Relaxed structures: Ca2WO5

In Ca2WO5, one Ca atom in 8 was replaced by Sc, Ag or Cd. All runs used one cell of 32 atoms, in which the atoms and the lattice relaxed.

Ca2WO5 (C2), relaxed in r2SCAN:
{"group": "C2", "cell": {"a": 10.573, "b": 4.233, "c": 6.5, "beta": 124.24}, "sites": [["Ca", "4c", 0.1921, 0.003, 0.7393], ["O", "2a", 0, 0.486, 0], ["O", "4c", 0.0452, 0.9848, 0.3191], ["O", "4c", 0.2106, 0.0021, 0.1248], ["W", "2a", 0, 0.0633, 0]]}

Ca2WO5 (C2), relaxed in HISS:
{"group": "C2", "cell": {"a": 10.668, "b": 4.178, "c": 6.472, "beta": 124.11}, "sites": [["Ca", "4c", 0.19, 0.0027, 0.7378], ["O", "2a", 0, 0.4859, 0], ["O", "4c", 0.0437, 0.9855, 0.3171], ["O", "4c", 0.2069, 0.0023, 0.1236], ["W", "2a", 0, 0.0621, 0]]}

Sc substituting for Ca in Ca2WO5 (C2), 1 in 8, spin-polarized, relaxed in r2SCAN:
32
Lattice="-3.6452 4.0007 5.3654 3.6401 4.0369 -5.3951 -7.1505 -3.9941 -5.3581" pbc="T T T"
O -4.123 0.039 -8.873
O -1.066 1.959 -7.136
Sc -4.326 0.042 -6.773
O -3.619 1.864 -6.147
O -1.923 3.99 -5.451
W -1.768 2.139 -5.411
W -7.116 -3.808 -5.317
O -7.127 -1.978 -5.313
W -7.171 0.213 -5.329
O -7.148 2.041 -5.329
O -5.306 0.066 -4.784
O 0.043 2.095 -4.743
O -5.304 4.072 -4.732
Ca -4.761 -1.938 -3.958
Ca -4.748 2.055 -3.959
Ca 0.689 4.069 -3.953
O -2.479 1.921 -3.683
O -7.819 -0.015 -3.622
O -4.727 1.847 -1.741
O 0.808 3.974 -1.726
Ca -2.441 6.064 -1.46
Ca -7.741 0.025 -1.361
Ca -2.434 1.995 -1.432
O -7.267 2.245 -0.772
O -1.76 4.043 -0.722
O -1.772 0.019 -0.58
W -5.398 2.166 -0.026
O -5.279 4.004 0.007
O -3.588 2.019 0.645
Ca -3.031 4.052 1.406
O -6.135 1.918 1.675
O -2.951 3.974 3.676

Sc substituting for Ca in Ca2WO5 (C2), 1 in 8, spin-polarized, relaxed in PBEsol:
32
Lattice="-3.6386 3.9597 5.3569 3.6347 3.9898 -5.3815 -7.1564 -3.9548 -5.3613" pbc="T T T"
O -4.131 0.035 -8.861
O -1.072 1.951 -7.134
Sc -4.343 0.035 -6.767
O -3.625 1.838 -6.138
W -1.775 2.1 -5.402
W -7.119 -3.8 -5.323
O -7.133 -1.949 -5.315
W -7.177 0.176 -5.328
O -7.149 2.024 -5.328
O -5.306 0.054 -4.788
O 0.038 2.07 -4.736
O -5.299 4.018 -4.736
Ca -4.753 -1.928 -3.96
Ca -4.742 2.021 -3.96
Ca 0.715 4.017 -3.944
O -2.491 1.92 -3.671
O -7.829 -0.01 -3.614
O -4.721 1.849 -1.753
O 0.81 3.939 -1.729
Ca -2.46 5.993 -1.454
Ca -7.754 0.021 -1.366
Ca -2.454 1.971 -1.431
O -7.265 2.214 -0.774
O -1.769 3.995 -0.714
O -1.776 0.015 -0.583
O -5.567 -0.023 -0.067
W -5.4 2.12 -0.029
O -5.282 3.972 0.011
O -3.589 1.986 0.641
Ca -3.015 4.003 1.399
O -6.139 1.908 1.681
O -2.938 3.94 3.659

Ag substituting for Ca in Ca2WO5 (C2), 1 in 8, spin-polarized, relaxed in r2SCAN:
32
Lattice="-3.6223 4.1766 5.3616 3.6337 4.2232 -5.3864 -7.0497 -4.1926 -5.2998" pbc="T T T"
O -4.13 -0.028 -8.915
O -0.972 2.09 -7.098
Ag -4.351 0.06 -6.797
O -3.451 2.079 -6.034
W -1.686 2.341 -5.381
O -1.725 4.134 -5.361
W -7.041 -3.927 -5.246
O -7.051 -2.142 -5.212
O -5.26 0.004 -4.765
O 0.106 2.135 -4.709
O -5.257 4.193 -4.624
Ca -4.643 -2.078 -3.95
Ca -4.633 2.088 -3.954
Ca 0.612 4.233 -3.996
O -7.7 -0.029 -3.563
O -2.353 2.019 -3.641
O 0.519 4.013 -1.751
O -4.611 2.014 -1.707
Ca -2.333 2.092 -1.395
Ca -2.332 6.327 -1.416
Ca -7.657 -0.003 -1.302
O -1.749 0.003 -0.636
O -7.073 2.11 -0.633
O -1.805 4.206 -0.64
W -5.315 2.411 -0.016
O -5.18 4.187 0.033
W -0.063 4.456 0.02
O -0.01 6.238 -0.032
O -3.534 2.1 0.671
Ca -3.045 4.217 1.436
O -5.969 2.087 1.724
O -2.919 4.17 3.694

Ag substituting for Ca in Ca2WO5 (C2), 1 in 8, spin-polarized, relaxed in HSE06:
32
Lattice="-3.6243 4.1886 5.3446 3.6361 4.2276 -5.363 -7.1062 -4.2051 -5.318" pbc="T T T"
O -4.192 -0.015 -8.926
O -0.997 2.093 -7.078
Ag -4.427 0.044 -6.809
O -3.47 2.095 -6.023
W -1.716 2.344 -5.372
W -7.1 -3.929 -5.266
O -1.731 4.123 -5.341
O -7.107 -2.155 -5.245
O -5.321 -0.001 -4.785
O 0.075 2.122 -4.697
O -5.324 4.196 -4.633
Ca -4.67 -2.091 -3.958
Ca -4.661 2.088 -3.961
Ca 0.602 4.23 -4.002
O -7.759 -0.03 -3.589
O -2.383 2.021 -3.642
O -4.638 2.029 -1.71
O 0.551 4.057 -1.747
Ca -2.364 2.089 -1.399
Ca -2.36 6.336 -1.414
Ca -7.718 -0.006 -1.323
O -1.782 4.207 -0.657
O -1.742 0.002 -0.648
O -7.087 2.098 -0.645
W -5.344 2.419 -0.026
O -5.215 4.184 0.021
W -0.064 4.471 0.028
O -0.02 6.239 -0.016
O -3.57 2.104 0.661
Ca -3.055 4.22 1.427
O -6.001 2.1 1.704
O -2.92 4.182 3.687

Cd substituting for Ca in Ca2WO5 (C2), 1 in 8, relaxed in r2SCAN:
32
Lattice="-3.6239 4.1692 5.3986 3.6331 4.1807 -5.4009 -7.039 -4.1821 -5.3296" pbc="T T T"
O -4.071 -0.082 -8.989
O -1.001 2.015 -7.1
Cd -4.111 0.007 -6.807
O -3.478 2 -6.058
W -1.7 2.325 -5.386
O -1.783 4.114 -5.432
W -7.03 -3.934 -5.324
O -7.046 -2.146 -5.291
O 0.076 2.126 -4.719
O -5.234 4.166 -4.687
O -5.29 -0.007 -4.634
Ca -4.679 -2.086 -3.951
Ca 0.671 4.18 -3.952
Ca -4.676 2.077 -3.944
O -2.386 2.045 -3.655
O -7.74 -0.042 -3.593
O -4.638 2.043 -1.686
O 0.652 4.07 -1.708
Ca -2.339 2.092 -1.397
Ca -2.344 6.268 -1.406
Ca -7.662 0.009 -1.344
O -1.769 -0.001 -0.643
O -7.108 2.166 -0.638
O -1.787 4.18 -0.648
W -5.309 2.373 0.031
W -0.014 4.433 0.022
O 0.005 6.224 -0.014
O -5.201 4.152 0.111
O -3.545 2.065 0.693
Ca -2.995 4.19 1.424
O -6.007 2.007 1.736
O -2.938 4.141 3.681

Cd substituting for Ca in Ca2WO5 (C2), 1 in 8, relaxed in PBEsol:
32
Lattice="-3.6204 4.1071 5.3891 3.631 4.1155 -5.388 -7.0664 -4.1216 -5.3418" pbc="T T T"
O -4.093 -0.065 -8.986
O -1.007 1.988 -7.102
Cd -4.15 -0.002 -6.818
O -3.491 1.952 -6.056
W -1.711 2.281 -5.385
W -7.054 -3.888 -5.344
O -7.074 -2.091 -5.313
O 0.067 2.095 -4.716
O -5.251 4.091 -4.706
O -5.331 -0.019 -4.612
Ca -4.678 -2.069 -3.956
Ca -4.672 2.034 -3.951
Ca 0.703 4.107 -3.936
O -7.792 -0.043 -3.597
O -2.403 2.029 -3.648
O -4.644 2.024 -1.704
O 0.662 4.027 -1.704
Ca -7.696 -0.003 -1.365
Ca -2.368 2.051 -1.402
Ca -2.368 6.164 -1.409
O -1.792 4.108 -0.65
O -1.772 -0.009 -0.644
O -7.125 2.132 -0.649
O -5.441 -0.037 -0.057
W -5.32 2.32 0.02
W -0.019 4.353 0.032
O 0 6.153 -0.002
O -5.202 4.107 0.112
O -3.553 2.014 0.681
Ca -2.994 4.114 1.413
O -6.024 1.976 1.731
O -2.93 4.083 3.66

Cd substituting for Ca in Ca2WO5 (C2), 1 in 8, relaxed in HSE06:
32
Lattice="-3.6363 4.163 5.3774 3.6457 4.1744 -5.3794 -7.1083 -4.176 -5.3389" pbc="T T T"
O -4.129 -0.068 -8.993
O -1.024 2.01 -7.081
Cd -4.167 0.005 -6.812
O -3.501 1.984 -6.057
W -1.733 2.322 -5.381
O -1.83 4.097 -5.442
W -7.096 -3.924 -5.339
O -7.114 -2.149 -5.311
O 0.036 2.131 -4.705
O -5.308 4.158 -4.696
O -5.38 -0.009 -4.612
Ca -4.715 -2.085 -3.956
Ca -4.713 2.072 -3.949
Ca 0.689 4.169 -3.936
O -2.424 2.05 -3.661
O -7.831 -0.038 -3.616
O -4.672 2.052 -1.687
O 0.676 4.083 -1.689
Ca -7.731 0.005 -1.368
Ca -2.374 2.086 -1.402
Ca -2.38 6.255 -1.409
O -1.759 -0.004 -0.653
O -7.139 2.175 -0.659
O -1.775 4.171 -0.66
W -5.347 2.372 0.02
W -0.014 4.431 0.026
O 0.003 6.209 -0.006
O -5.228 4.138 0.11
O -3.594 2.048 0.685
Ca -3.01 4.18 1.409
O -6.056 2.006 1.71
O -2.943 4.134 3.667

Cd substituting for Ca in Ca2WO5 (C2), 1 in 8, relaxed in HISS:
32
Lattice="-3.6284 4.1048 5.3655 3.6372 4.1178 -5.3693 -7.1387 -4.1169 -5.3584" pbc="T T T"
O -4.154 -0.058 -9.003
O -1.048 1.982 -7.078
Cd -4.2 0.006 -6.832
O -3.517 1.951 -6.058
W -7.124 -3.879 -5.359
W -1.755 2.283 -5.388
O -7.141 -2.108 -5.334
W -7.15 0.24 -5.33
O 0.008 2.11 -4.716
O -5.34 4.104 -4.728
O -5.418 -0.006 -4.63
Ca -4.731 -2.056 -3.96
Ca -4.73 2.048 -3.955
Ca 0.694 4.115 -3.921
O -2.441 2.027 -3.674
O -7.865 -0.039 -3.644
O -4.687 2.022 -1.699
O 0.685 4.034 -1.679
Ca -7.754 0.006 -1.4
Ca -2.39 2.057 -1.417
Ca -2.395 6.169 -1.424
O -7.147 2.155 -0.674
O -1.768 4.114 -0.658
O -1.752 -0.003 -0.643
O -5.499 -0.064 -0.086
W -5.362 2.322 0.002
O 0.004 6.131 -0.001
O -5.243 4.083 0.093
O -3.613 2.015 0.662
Ca -3.013 4.123 1.403
O -6.066 1.974 1.687
O -2.94 4.073 3.661
